Crystal record: Ca4PdN2 (Cmcm)

The starting structure is a calculated one from the Alexandria database (agm003454749).

We optimised the atoms and lattice with plane-wave r2SCAN in our DFT code, keeping the symmetry. For comparison we relaxed it with PBEsol (our DFT code), the machine-learned potential PET-OMAD-S and the hybrid HSE06 (our DFT code).

Computing times, on virtual CPUs of a shared AMD EPYC server
Method | k-points | One run
r2SCAN (our DFT code) | 7×7×2 | 1.7 min on 1 CPU
r2SCAN (VASP) | 7×7×2 | not given
PBEsol (our DFT code) | 7×7×2 | 60 s on 1 CPU
MS-B86bl (VASP) | 7×7×2 | not given
r2SCAN+D3(BJ)-ATM (our DFT code) | 7×7×2 | 72 s on 1 CPU
HSE06 (our DFT code) | 3×3×1 | 60 s on 1 CPU
HSE12 (our DFT code) | 3×3×1 | 67 s on 1 CPU
HSE06 (VASP) | 3×3×1 | not given
PET-OMAD-S | n/a | under 1 s on 1 CPU
One run is the wall time to compute the 14-atom cell from scratch, at fixed geometry with those k-points, plus any analysis of its bands, orbitals and charges, which differs between methods. Semilocal runs correct the energies, forces and stresses of HSE06 (our DFT code), HSE12 (our DFT code) and HSE06 (VASP) for a coarse k-mesh, and a single run's time leaves them out.

The crystal is orthorhombic (Cmcm). Its primitive cell in POSCAR format:
Ca4PdN2
1.0
1.8339 -6.0468 0
1.8339 6.0468 0
0 0 12.3202
N Ca Pd
4 8 2
Direct
0.6362 0.3638 0.0697
0.3638 0.6362 0.9303
0.3638 0.6362 0.5697
0.6362 0.3638 0.4303
0 0 0
0 0 0.5
0.5604 0.4396 0.25
0.4396 0.5604 0.75
0.7385 0.2615 0.5998
0.2615 0.7385 0.4002
0.2615 0.7385 0.0998
0.7385 0.2615 0.9002
0.8777 0.1223 0.25
0.1223 0.8777 0.75

Formation energy (eV/atom): r2SCAN gives −0.816, PBEsol gives −0.745, PET-OMAD-S gives −0.761, HSE06 gives −0.681
Bulk modulus (GPa): PBEsol gives 67, PET-OMAD-S gives 64
Shear modulus (GPa): PBEsol gives 34, PET-OMAD-S gives 32

At 0 K, PBEsol finds no imaginary vibration at the zone centre.